Relaxed structures: MnFe2O4

In MnFe2O4, one Fe atom in 8 was replaced by Ru or Pt. All runs used one cell of 28 atoms, in which the atoms and the lattice relaxed.

MnFe2O4 (Fd-3m), spin-polarized, relaxed in r2SCAN:
{"group": "Fd-3m", "origin": 2, "cell": {"a": 8.572}, "sites": [["Fe", "16d", 0, 0, 0.5], ["Mn", "8a", 0.125, 0.125, 0.125], ["O", "32e", 0.0127, 0.0127, 0.7373]]}

MnFe2O4 (started in Fd-3m), spin-polarized, relaxed in HSE06:
{"group": "I4_1/amd", "origin": 2, "cell": {"a": 6.067, "c": 8.579}, "sites": [["Fe", "8d", 0, 0, 0.5], ["Mn", "4a", 0, 0.25, 0.875], ["O", "16h", 0, 0.0269, 0.2634]]}

MnFe2O4 (started in Fd-3m), spin-polarized, relaxed in HSE03:
{"group": "I4_1/amd", "origin": 2, "cell": {"a": 6.07, "c": 8.583}, "sites": [["Fe", "8d", 0, 0, 0.5], ["Mn", "4a", 0, 0.25, 0.875], ["O", "16h", 0, 0.0269, 0.2634]]}

Ru substituting for Fe in MnFe2O4 (Fd-3m), 1 in 8, spin-polarized, relaxed in r2SCAN (doubtful):
{"group": "P2/m", "cell": {"a": 6.075, "b": 6.065, "c": 8.543, "beta": 90.46}, "sites": [["Fe", "1a", 0, 0, 0], ["Fe", "1f", 0, 0.5, 0.5], ["Fe", "1h", 0.5, 0.5, 0.5], ["Fe", "4o", 0.2439, 0.2537, 0.2541], ["Mn", "2m", 0.2503, 0, 0.6281], ["Mn", "2n", 0.2571, 0.5, 0.8761], ["O", "2m", 0.0289, 0, 0.2377], ["O", "2m", 0.4791, 0, 0.2307], ["O", "2n", 0.0224, 0.5, 0.2585], ["O", "2n", 0.4686, 0.5, 0.2597], ["O", "4o", 0.2509, 0.2744, 0.4898], ["O", "4o", 0.251, 0.2236, 0.0106], ["Ru", "1d", 0.5, 0, 0]]}

Pt substituting for Fe in MnFe2O4 (Fd-3m), 1 in 8, spin-polarized, relaxed in r2SCAN:
{"group": "P2/m", "cell": {"a": 6.101, "b": 6.062, "c": 8.6, "beta": 90.66}, "sites": [["Fe", "1a", 0, 0, 0], ["Fe", "1f", 0, 0.5, 0.5], ["Fe", "1h", 0.5, 0.5, 0.5], ["Fe", "4o", 0.2419, 0.2528, 0.2566], ["Mn", "2m", 0.2502, 0, 0.628], ["Mn", "2n", 0.2601, 0.5, 0.8727], ["O", "2m", 0.0238, 0, 0.2356], ["O", "2m", 0.4709, 0, 0.2349], ["O", "2n", 0.0224, 0.5, 0.2581], ["O", "2n", 0.4681, 0.5, 0.2622], ["O", "4o", 0.2504, 0.275, 0.4892], ["O", "4o", 0.2519, 0.2232, 0.0119], ["Pt", "1d", 0.5, 0, 0]]}

Pt substituting for Fe in MnFe2O4 (Fd-3m), 1 in 8, spin-polarized, relaxed in PBEsol (doubtful):
{"group": "P2/m", "cell": {"a": 5.918, "b": 5.725, "c": 8.359, "beta": 91.91}, "sites": [["Fe", "1a", 0, 0, 0], ["Fe", "1f", 0, 0.5, 0.5], ["Fe", "1h", 0.5, 0.5, 0.5], ["Fe", "4o", 0.2455, 0.2557, 0.2571], ["Mn", "2m", 0.2467, 0, 0.6253], ["Mn", "2n", 0.2621, 0.5, 0.8683], ["O", "2m", 0.0321, 0, 0.2519], ["O", "2m", 0.466, 0, 0.2439], ["O", "2n", 0.0252, 0.5, 0.2547], ["O", "2n", 0.4732, 0.5, 0.2702], ["O", "4o", 0.2543, 0.2424, 0.0256], ["O", "4o", 0.262, 0.2709, 0.4864], ["Pt", "1d", 0.5, 0, 0]]}

Pt substituting for Fe in MnFe2O4 (Fd-3m), 1 in 8, spin-polarized, relaxed in HSE06:
{"group": "P2/m", "cell": {"a": 6.113, "b": 6.059, "c": 8.594, "beta": 90.48}, "sites": [["Fe", "1a", 0, 0, 0], ["Fe", "1f", 0, 0.5, 0.5], ["Fe", "1h", 0.5, 0.5, 0.5], ["Fe", "4o", 0.2411, 0.2537, 0.2572], ["Mn", "2m", 0.2528, 0, 0.6271], ["Mn", "2n", 0.2583, 0.5, 0.8737], ["O", "2m", 0.0236, 0, 0.2348], ["O", "2m", 0.4694, 0, 0.2324], ["O", "2n", 0.0294, 0.5, 0.2487], ["O", "2n", 0.4694, 0.5, 0.2621], ["O", "4o", 0.2532, 0.2192, 0.0119], ["O", "4o", 0.2571, 0.2727, 0.4864], ["Pt", "1d", 0.5, 0, 0]]}

Pt substituting for Fe in MnFe2O4 (Fd-3m), 1 in 8, spin-polarized, relaxed in HSE03:
{"group": "P2/m", "cell": {"a": 6.114, "b": 6.062, "c": 8.6, "beta": 90.49}, "sites": [["Fe", "1a", 0, 0, 0], ["Fe", "1f", 0, 0.5, 0.5], ["Fe", "1h", 0.5, 0.5, 0.5], ["Fe", "4o", 0.2412, 0.2537, 0.2571], ["Mn", "2m", 0.2527, 0, 0.6272], ["Mn", "2n", 0.2583, 0.5, 0.8736], ["O", "2m", 0.0236, 0, 0.2349], ["O", "2m", 0.4695, 0, 0.2326], ["O", "2n", 0.029, 0.5, 0.2494], ["O", "2n", 0.4695, 0.5, 0.2623], ["O", "4o", 0.2531, 0.2195, 0.0119], ["O", "4o", 0.2567, 0.273, 0.4866], ["Pt", "1d", 0.5, 0, 0]]}
